Relaxed structures: InGaSSe

The amount of As in InGaSSe was varied, by putting it in place of one S atom (site 1 of 4) in cells of 48 and 16 atoms. In each cell the atoms and the lattice relaxed.

InGaSSe (P3m1), relaxed in PBE+D3(BJ) (VASP):
{"group": "P3m1", "cell": {"a": 3.816, "c": 32.217}, "sites": [["Ga", "1b", "1/3", "2/3", 0.0859], ["Ga", "1b", "1/3", "2/3", 0.1619], ["Ga", "1c", "2/3", "1/3", 0.3318], ["Ga", "1c", "2/3", "1/3", 0.9233], ["In", "1b", "1/3", "2/3", 0.5803], ["In", "1b", "1/3", "2/3", 0.667], ["In", "1c", "2/3", "1/3", 0.4132], ["In", "1c", "2/3", "1/3", 0.8419], ["S", "1b", "1/3", "2/3", 0.4511], ["S", "1b", "1/3", "2/3", 0.9542], ["S", "1c", "2/3", "1/3", 0.5425], ["S", "1c", "2/3", "1/3", 0.705], ["Se", "1b", "1/3", "2/3", 0.2956], ["Se", "1b", "1/3", "2/3", 0.7983], ["Se", "1c", "2/3", "1/3", 0.0501], ["Se", "1c", "2/3", "1/3", 0.1979]]}

As substituting for S (site 1 of 4) in InGaSSe (P3m1), 8.33% As, spin-polarized, relaxed in PBE+D3(BJ) (VASP):
{"group": "P31m", "cell": {"a": 6.653, "c": 31.89}, "sites": [["As", "1a", 0, 0, 0.4567], ["Ga", "1a", 0, 0, 0.0864], ["Ga", "1a", 0, 0, 0.1632], ["Ga", "2b", "1/3", "2/3", 0.0864], ["Ga", "2b", "1/3", "2/3", 0.1632], ["Ga", "3c", 0, 0.3333, 0.9238], ["Ga", "3c", 0, 0.3353, 0.3314], ["In", "1a", 0, 0, 0.5794], ["In", "1a", 0, 0, 0.6668], ["In", "2b", "1/3", "2/3", 0.5785], ["In", "2b", "1/3", "2/3", 0.6662], ["In", "3c", 0, 0.3276, 0.4141], ["In", "3c", 0, 0.3334, 0.8415], ["S", "1a", 0, 0, 0.9546], ["S", "2b", "1/3", "2/3", 0.4488], ["S", "2b", "1/3", "2/3", 0.9546], ["S", "3c", 0, 0.3319, 0.5412], ["S", "3c", 0, 0.3341, 0.7044], ["Se", "1a", 0, 0, 0.2957], ["Se", "1a", 0, 0, 0.7981], ["Se", "2b", "1/3", "2/3", 0.2947], ["Se", "2b", "1/3", "2/3", 0.798], ["Se", "3c", 0, 0.3333, 0.0506], ["Se", "3c", 0, 0.3334, 0.1991]]}

As substituting for S (site 1 of 4) in InGaSSe (P3m1), 25% As, relaxed in PBE+D3(BJ) (VASP):
16
Lattice="3.7904 0 0 -1.8952 3.2826 0 0 0 32.6611" pbc="T T T"
Se 1.895 1.094 1.587
Ga 0 2.188 2.758
Ga 0 2.188 5.204
Se 1.895 1.094 6.371
Se 0 2.188 9.509
Ga 1.895 1.094 10.693
In 1.895 1.094 13.318
As 0 2.188 14.953
S 1.895 1.094 17.851
In 0 2.188 19.089
In 0 2.188 21.88
S 1.895 1.094 23.119
Se 0 2.188 26.112
In 1.895 1.094 27.531
Ga 1.895 1.094 30.154
S 0 2.188 31.157
